Relaxed structures: YSc2AlN4

Biaxial strain was applied to YSc2AlN4 in the (010) plane. Positive strain is tensile. Indices refer to the conventional cell of the ordered crystal (Cmmm). On the tetragonal axes of the simpler crystal in which Al and Y aren't told apart, (010) is of the type {001}. The atoms and the rest of the lattice relaxed, so that the only stress is the imposed one.

YSc2AlN4 (Cmmm), relaxed in rSCAN (VASP):
{"group": "Cmmm", "cell": {"a": 6.334, "b": 9.06, "c": 3.179}, "sites": [["Al", "2b", 0, 0.5, 0], ["N", "4h", 0.2263, 0.5, 0.5], ["N", "4i", 0, 0.2589, 0], ["Sc", "4f", 0.25, 0.25, 0.5], ["Y", "2a", 0, 0, 0]]}

YSc2AlN4 (Cmmm), +1.2% biaxial strain in the (010) plane, relaxed in r2SCAN (VASP):
{"group": "Cmmm", "cell": {"a": 6.419, "b": 8.977, "c": 3.221}, "sites": [["Al", "2b", 0, 0.5, 0], ["N", "4h", 0.2289, 0.5, 0.5], ["N", "4i", 0, 0.2612, 0], ["Sc", "4f", 0.25, 0.25, 0.5], ["Y", "2a", 0, 0, 0]]}

YSc2AlN4 (Cmmm), +1.2% biaxial strain in the (010) plane, relaxed in PBEsol (Quantum ESPRESSO):
{"group": "Cmmm", "cell": {"a": 6.37, "b": 8.93, "c": 3.202}, "sites": [["Al", "2b", 0, 0.5, 0], ["N", "4h", 0.2293, 0.5, 0.5], ["N", "4i", 0, 0.2605, 0], ["Sc", "4f", 0.25, 0.25, 0.5], ["Y", "2a", 0, 0, 0]]}

YSc2AlN4 (Cmmm), +1.2% biaxial strain in the (010) plane, relaxed in rSCAN (VASP):
{"group": "Cmmm", "cell": {"a": 6.41, "b": 8.964, "c": 3.217}, "sites": [["Al", "2b", 0, 0.5, 0], ["N", "4h", 0.229, 0.5, 0.5], ["N", "4i", 0, 0.2612, 0], ["Sc", "4f", 0.25, 0.25, 0.5], ["Y", "2a", 0, 0, 0]]}

YSc2AlN4 (Cmmm), +2.4% biaxial strain in the (010) plane, relaxed in r2SCAN (VASP):
{"group": "Cmmm", "cell": {"a": 6.495, "b": 8.887, "c": 3.26}, "sites": [["Al", "2b", 0, 0.5, 0], ["N", "4h", 0.2319, 0.5, 0.5], ["N", "4i", 0, 0.2635, 0], ["Sc", "4f", 0.25, 0.25, 0.5], ["Y", "2a", 0, 0, 0]]}

YSc2AlN4 (Cmmm), +2.4% biaxial strain in the (010) plane, relaxed in PBEsol (Quantum ESPRESSO):
{"group": "Cmmm", "cell": {"a": 6.445, "b": 8.845, "c": 3.24}, "sites": [["Al", "2b", 0, 0.5, 0], ["N", "4h", 0.2321, 0.5, 0.5], ["N", "4i", 0, 0.2626, 0], ["Sc", "4f", 0.25, 0.25, 0.5], ["Y", "2a", 0, 0, 0]]}

YSc2AlN4 (Cmmm), +2.4% biaxial strain in the (010) plane, relaxed in rSCAN (VASP):
{"group": "Cmmm", "cell": {"a": 6.486, "b": 8.875, "c": 3.256}, "sites": [["Al", "2b", 0, 0.5, 0], ["N", "4h", 0.232, 0.5, 0.5], ["N", "4i", 0, 0.2635, 0], ["Sc", "4f", 0.25, 0.25, 0.5], ["Y", "2a", 0, 0, 0]]}

YSc2AlN4 (Cmmm), +3.6% biaxial strain in the (010) plane, relaxed in r2SCAN (VASP):
{"group": "Cmmm", "cell": {"a": 6.571, "b": 8.806, "c": 3.298}, "sites": [["Al", "2b", 0, 0.5, 0], ["N", "4h", 0.2352, 0.5, 0.5], ["N", "4i", 0, 0.2657, 0], ["Sc", "4f", 0.25, 0.25, 0.5], ["Y", "2a", 0, 0, 0]]}

YSc2AlN4 (Cmmm), +3.6% biaxial strain in the (010) plane, relaxed in PBEsol (Quantum ESPRESSO):
{"group": "Cmmm", "cell": {"a": 6.521, "b": 8.768, "c": 3.278}, "sites": [["Al", "2b", 0, 0.5, 0], ["N", "4h", 0.2352, 0.5, 0.5], ["N", "4i", 0, 0.2645, 0], ["Sc", "4f", 0.25, 0.25, 0.5], ["Y", "2a", 0, 0, 0]]}

YSc2AlN4 (Cmmm), +3.6% biaxial strain in the (010) plane, relaxed in rSCAN (VASP):
{"group": "Cmmm", "cell": {"a": 6.562, "b": 8.792, "c": 3.294}, "sites": [["Al", "2b", 0, 0.5, 0], ["N", "4h", 0.2353, 0.5, 0.5], ["N", "4i", 0, 0.2657, 0], ["Sc", "4f", 0.25, 0.25, 0.5], ["Y", "2a", 0, 0, 0]]}

YSc2AlN4 (Cmmm), +3.6% biaxial strain in the (010) plane, other dimensions held, relaxed in r2SCAN (VASP):
{"group": "Cmmm", "cell": {"a": 6.571, "b": 9.077, "c": 3.298}, "sites": [["Al", "2b", 0, 0.5, 0], ["N", "4h", 0.2322, 0.5, 0.5], ["N", "4i", 0, 0.2622, 0], ["Sc", "4f", 0.25, 0.25, 0.5], ["Y", "2a", 0, 0, 0]]}

YSc2AlN4 (Cmmm), +3.6% biaxial strain in the (010) plane, other dimensions held, relaxed in PBEsol (Quantum ESPRESSO):
{"group": "Cmmm", "cell": {"a": 6.521, "b": 9.021, "c": 3.278}, "sites": [["Al", "2b", 0, 0.5, 0], ["N", "4h", 0.2325, 0.5, 0.5], ["N", "4i", 0, 0.2613, 0], ["Sc", "4f", 0.25, 0.25, 0.5], ["Y", "2a", 0, 0, 0]]}

YSc2AlN4 (Cmmm), +3.6% biaxial strain in the (010) plane, other dimensions held, relaxed in rSCAN (VASP):
{"group": "Cmmm", "cell": {"a": 6.562, "b": 9.061, "c": 3.294}, "sites": [["Al", "2b", 0, 0.5, 0], ["N", "4h", 0.2323, 0.5, 0.5], ["N", "4i", 0, 0.2622, 0], ["Sc", "4f", 0.25, 0.25, 0.5], ["Y", "2a", 0, 0, 0]]}
